Relaxed structures: Sn3Ge2SiN8

In Sn3Ge2SiN8, one N atom in 32 (site 1 of 4) was replaced by C or O. All runs used one cell of 56 atoms, in which the atoms and the lattice relaxed.

Sn3Ge2SiN8 (R3m), relaxed in r2SCAN+D3(BJ):
{"group": "R3m", "cell": {"a": 6.037, "c": 14.763}, "sites": [["Ge", "3a", 0, 0, 0.5024], ["Ge", "3a", 0, 0, 0.874], ["N", "3a", 0, 0, 0.1269], ["N", "3a", 0, 0, 0.6278], ["N", "9b", 0.0011, 0.5005, 0.6207], ["N", "9b", 0.1744, 0.3489, 0.4618], ["Si", "3a", 0, 0, 0.2474], ["Sn", "9b", 0.1672, 0.3344, 0.708]]}

C substituting for N (site 1 of 4) in Sn3Ge2SiN8 (R3m), 1 in 32, spin-polarized, relaxed in r2SCAN:
{"group": "R3m", "cell": {"a": 12.115, "c": 14.875}, "sites": [["C", "3a", 0, 0, 0.1264], ["Ge", "3a", 0, 0, 0.5027], ["Ge", "3a", 0, 0, 0.873], ["Ge", "9b", 0.0005, 0.5002, 0.5026], ["Ge", "9b", 0.1667, 0.3335, 0.2076], ["N", "3a", 0, 0, 0.6277], ["N", "9b", 0.0002, 0.5001, 0.1267], ["N", "9b", 0.0003, 0.5001, 0.6282], ["N", "9b", 0.0794, 0.1587, 0.7944], ["N", "9b", 0.0841, 0.1681, 0.2894], ["N", "9b", 0.1679, 0.084, 0.952], ["N", "9b", 0.1749, 0.0874, 0.4619], ["N", "18c", 0.0077, 0.2546, 0.1289], ["N", "18c", 0.0837, 0.4163, 0.2873], ["Si", "3a", 0, 0, 0.2511], ["Si", "9b", 0.1667, 0.3334, 0.5801], ["Sn", "9b", 0.0828, 0.1656, 0.04], ["Sn", "9b", 0.1672, 0.0836, 0.7076], ["Sn", "18c", 0.0007, 0.2506, 0.375]]}

C substituting for N (site 1 of 4) in Sn3Ge2SiN8 (R3m), 1 in 32, spin-polarized, relaxed in PBEsol:
{"group": "R3m", "cell": {"a": 12.124, "c": 14.895}, "sites": [["C", "3a", 0, 0, 0.1262], ["Ge", "3a", 0, 0, 0.5025], ["Ge", "3a", 0, 0, 0.8733], ["Ge", "9b", 0.0006, 0.5003, 0.5025], ["Ge", "9b", 0.1668, 0.3335, 0.2077], ["N", "3a", 0, 0, 0.6277], ["N", "9b", 0.0002, 0.5001, 0.1268], ["N", "9b", 0.0004, 0.5002, 0.6282], ["N", "9b", 0.0793, 0.1586, 0.7946], ["N", "9b", 0.0841, 0.1682, 0.2891], ["N", "9b", 0.1679, 0.084, 0.9519], ["N", "9b", 0.175, 0.0875, 0.462], ["N", "18c", 0.0078, 0.2548, 0.129], ["N", "18c", 0.0838, 0.4163, 0.2871], ["Si", "3a", 0, 0, 0.2508], ["Si", "9b", 0.1667, 0.3334, 0.5802], ["Sn", "9b", 0.0827, 0.1654, 0.0403], ["Sn", "9b", 0.1672, 0.0836, 0.7076], ["Sn", "18c", 0.0007, 0.2506, 0.375]]}

C substituting for N (site 1 of 4) in Sn3Ge2SiN8 (R3m), 1 in 32, spin-polarized, relaxed in r2SCAN+D3(BJ):
{"group": "R3m", "cell": {"a": 12.076, "c": 14.832}, "sites": [["C", "3a", 0, 0, 0.1265], ["Ge", "3a", 0, 0, 0.5026], ["Ge", "3a", 0, 0, 0.8731], ["Ge", "9b", 0.0005, 0.5002, 0.5025], ["Ge", "9b", 0.1667, 0.3334, 0.2076], ["N", "3a", 0, 0, 0.6276], ["N", "9b", 0.0002, 0.5001, 0.1268], ["N", "9b", 0.0002, 0.5001, 0.6281], ["N", "9b", 0.0794, 0.1589, 0.7945], ["N", "9b", 0.0841, 0.1681, 0.2893], ["N", "9b", 0.1679, 0.084, 0.9519], ["N", "9b", 0.1748, 0.0874, 0.462], ["N", "18c", 0.0076, 0.2545, 0.129], ["N", "18c", 0.0837, 0.4163, 0.2872], ["Si", "3a", 0, 0, 0.2511], ["Si", "9b", 0.1667, 0.3333, 0.5801], ["Sn", "9b", 0.0828, 0.1656, 0.0401], ["Sn", "9b", 0.1672, 0.0836, 0.7076], ["Sn", "18c", 0.0007, 0.2506, 0.375]]}

O substituting for N (site 1 of 4) in Sn3Ge2SiN8 (R3m), 1 in 32, relaxed in r2SCAN:
{"group": "R3m", "cell": {"a": 12.154, "c": 14.82}, "sites": [["Ge", "3a", 0, 0, 0.1277], ["Ge", "3a", 0, 0, 0.4983], ["Ge", "9b", 0.0009, 0.5005, 0.4992], ["Ge", "9b", 0.1672, 0.3344, 0.4598], ["N", "3a", 0, 0, 0.3724], ["N", "9b", 0.0005, 0.5003, 0.8725], ["N", "9b", 0.002, 0.501, 0.3733], ["N", "9b", 0.0822, 0.1643, 0.0454], ["N", "9b", 0.0876, 0.1753, 0.538], ["N", "9b", 0.1589, 0.0794, 0.2053], ["N", "9b", 0.1663, 0.0831, 0.711], ["N", "18c", 0.0827, 0.416, 0.0455], ["N", "18c", 0.0901, 0.4154, 0.5394], ["O", "3a", 0, 0, 0.8628], ["Si", "3a", 0, 0, 0.7458], ["Si", "9b", 0.1675, 0.3349, 0.0852], ["Sn", "9b", 0.0836, 0.1671, 0.2926], ["Sn", "9b", 0.1693, 0.0846, 0.9626], ["Sn", "18c", 0.0838, 0.4165, 0.2916]]}

O substituting for N (site 1 of 4) in Sn3Ge2SiN8 (R3m), 1 in 32, relaxed in PBEsol:
{"group": "R3m", "cell": {"a": 12.158, "c": 14.853}, "sites": [["Ge", "3a", 0, 0, 0.1276], ["Ge", "3a", 0, 0, 0.498], ["Ge", "9b", 0.0009, 0.5005, 0.499], ["Ge", "9b", 0.1672, 0.3345, 0.4595], ["N", "3a", 0, 0, 0.3722], ["N", "9b", 0.0005, 0.5002, 0.8723], ["N", "9b", 0.0021, 0.501, 0.3732], ["N", "9b", 0.0823, 0.1645, 0.0459], ["N", "9b", 0.0876, 0.1752, 0.5379], ["N", "9b", 0.159, 0.0795, 0.2053], ["N", "9b", 0.1665, 0.0833, 0.7113], ["N", "18c", 0.0003, 0.2509, 0.3792], ["N", "18c", 0.0903, 0.4154, 0.5391], ["O", "3a", 0, 0, 0.8628], ["Si", "3a", 0, 0, 0.746], ["Si", "9b", 0.1675, 0.335, 0.0852], ["Sn", "9b", 0.0836, 0.1672, 0.2926], ["Sn", "9b", 0.1692, 0.0846, 0.9627], ["Sn", "18c", 0.0839, 0.4165, 0.2914]]}

O substituting for N (site 1 of 4) in Sn3Ge2SiN8 (R3m), 1 in 32, relaxed in r2SCAN+D3(BJ):
{"group": "R3m", "cell": {"a": 12.115, "c": 14.776}, "sites": [["Ge", "3a", 0, 0, 0.1276], ["Ge", "3a", 0, 0, 0.4985], ["Ge", "9b", 0.0008, 0.5004, 0.4992], ["Ge", "9b", 0.1672, 0.3344, 0.4597], ["N", "3a", 0, 0, 0.3726], ["N", "9b", 0.0006, 0.5003, 0.8724], ["N", "9b", 0.0019, 0.501, 0.3733], ["N", "9b", 0.0821, 0.1643, 0.0456], ["N", "9b", 0.0876, 0.1752, 0.538], ["N", "9b", 0.1589, 0.0795, 0.2053], ["N", "9b", 0.1663, 0.0832, 0.7111], ["N", "18c", 0.0827, 0.4158, 0.0455], ["N", "18c", 0.09, 0.4155, 0.5393], ["O", "3a", 0, 0, 0.8629], ["Si", "3a", 0, 0, 0.7456], ["Si", "9b", 0.1674, 0.3347, 0.0851], ["Sn", "9b", 0.0836, 0.1671, 0.2927], ["Sn", "9b", 0.1691, 0.0846, 0.9625], ["Sn", "18c", 0.0838, 0.4164, 0.2915]]}
